Crystal record: YZrInGa (F-43m)

YZrInGa was derived from YScInGa (F-43m) by replacing Sc by Zr.

r2SCAN: meta-GGA DFT (our DFT code), gave the structure
PBEsol: plane-wave DFT (our DFT code), relaxed for itself
PBEsol+SOC: plane-wave DFT (VASP), at the r2SCAN geometry
MACE-MPA-0: machine-learned potential, relaxed for itself

Computing times, on virtual CPUs of a shared AMD EPYC server
Method | k-points | One run
r2SCAN (our DFT code) | 9×9×9 | 27 s on 1 CPU
r2SCAN (VASP) | 9×9×9 | not given
PBEsol (our DFT code) | 9×9×9 | 14 s on 1 CPU
PBEsol+SOC (VASP) | 9×9×9 | not given
r2SCAN+D3(BJ) (our DFT code) | 9×9×9 | 13 s on 1 CPU
HSE06 (our DFT code) | 7×7×7 | 42 s on 2 CPUs
MACE-MPA-0 | n/a | under 1 s on 1 CPU
One run is the wall time to compute the 4-atom cell from scratch, at fixed geometry with those k-points, plus any analysis of its bands, orbitals and charges, which differs between methods.

A machine-learned potential finds that this structure, once disturbed, distorts and gains at least 41 meV per atom. The Fermi velocity is from interpolated bands, which at times puts it 10 to 20% too low. The density of states is a broadened average over interpolated bands, and can be 20% or more from the value at the Fermi level itself.

{"space_group": "F-43m (No. 216)", "abc_angstrom": [7.116, 7.116, 7.116], "angles": [90, 90, 90], "sites": [["Zr", "4b", 0, 0, 0.5], ["Ga", "4d", 0.25, 0.25, 0.75], ["Y", "4a", 0, 0, 0], ["In", "4c", 0.25, 0.25, 0.25]]}

At 0 K, PBEsol finds it unstable against strain, though SOGGA in the program VASP finds no imaginary vibration at the zone centre.

Property | Method and value
Formation energy (eV/atom) | r2SCAN gives −0.403, PBEsol gives −0.385, MACE-MPA-0 gives −0.355
Volume per atom (Å³) | r2SCAN gives 22.52, PBEsol gives 21.79, MACE-MPA-0 gives 23.05
Density of states at E_F (states/eV per atom) | r2SCAN gives 1.09, PBEsol gives 1.16, PBEsol+SOC gives 1.18
Highest phonon at Γ (cm⁻¹) | PBEsol gives 171, MACE-MPA-0 gives 139
Mean Fermi velocity (10⁵ m/s) | r2SCAN gives 3.2, PBEsol gives 3.0

It has no band gap in r2SCAN, and the states at the Fermi level are mainly Zr d and Y d. It has none in HSE06 either.